Relaxed structures: ZrSi5N8

Biaxial strain was applied to ZrSi5N8 in the (001) plane. Positive strain is tensile. The atoms and the rest of the lattice relaxed, so that the only stress is the imposed one.

ZrSi5N8 (I-4), -1.5% biaxial strain in the (001) plane, relaxed in LDA (Quantum ESPRESSO):
{"group": "I-4", "cell": {"a": 6.548, "c": 6.684}, "sites": [["N", "8g", 0.0357, 0.7227, 0.1001], ["N", "8g", 0.0406, 0.7572, 0.6719], ["Si", "2c", 0, 0.5, 0.25], ["Si", "8g", 0.1116, 0.2522, 0.8785], ["Zr", "2b", 0, 0, 0.5]]}

ZrSi5N8 (I-4), -0.75% biaxial strain in the (001) plane, relaxed in LDA (Quantum ESPRESSO):
{"group": "I-4", "cell": {"a": 6.598, "c": 6.612}, "sites": [["N", "8g", 0.0362, 0.7235, 0.1014], ["N", "8g", 0.0411, 0.7564, 0.6708], ["Si", "2c", 0, 0.5, 0.25], ["Si", "8g", 0.1122, 0.2523, 0.8785], ["Zr", "2b", 0, 0, 0.5]]}

ZrSi5N8 (I-4), +0.75% biaxial strain in the (001) plane, relaxed in LDA (Quantum ESPRESSO):
{"group": "I-4", "cell": {"a": 6.698, "c": 6.461}, "sites": [["N", "8g", 0.0371, 0.7257, 0.1049], ["N", "8g", 0.0419, 0.7542, 0.6677], ["Si", "2c", 0, 0.5, 0.25], ["Si", "8g", 0.1129, 0.2525, 0.8785], ["Zr", "2b", 0, 0, 0.5]]}

ZrSi5N8 (I-4), +1.5% biaxial strain in the (001) plane, relaxed in LDA (Quantum ESPRESSO):
{"group": "I-4", "cell": {"a": 6.748, "c": 6.386}, "sites": [["N", "8g", 0.0376, 0.7269, 0.1067], ["N", "8g", 0.0423, 0.7531, 0.6661], ["Si", "2c", 0, 0.5, 0.25], ["Si", "8g", 0.1131, 0.2526, 0.8784], ["Zr", "2b", 0, 0, 0.5]]}

ZrSi5N8 (I-4), +1.5% biaxial strain in the (001) plane, other dimensions held, relaxed in LDA (Quantum ESPRESSO):
{"group": "I-4", "cell": {"a": 6.748, "c": 6.536}, "sites": [["N", "8g", 0.038, 0.7239, 0.1028], ["N", "8g", 0.0429, 0.7561, 0.6695], ["Si", "2c", 0, 0.5, 0.25], ["Si", "8g", 0.1131, 0.2529, 0.8781], ["Zr", "2b", 0, 0, 0.5]]}
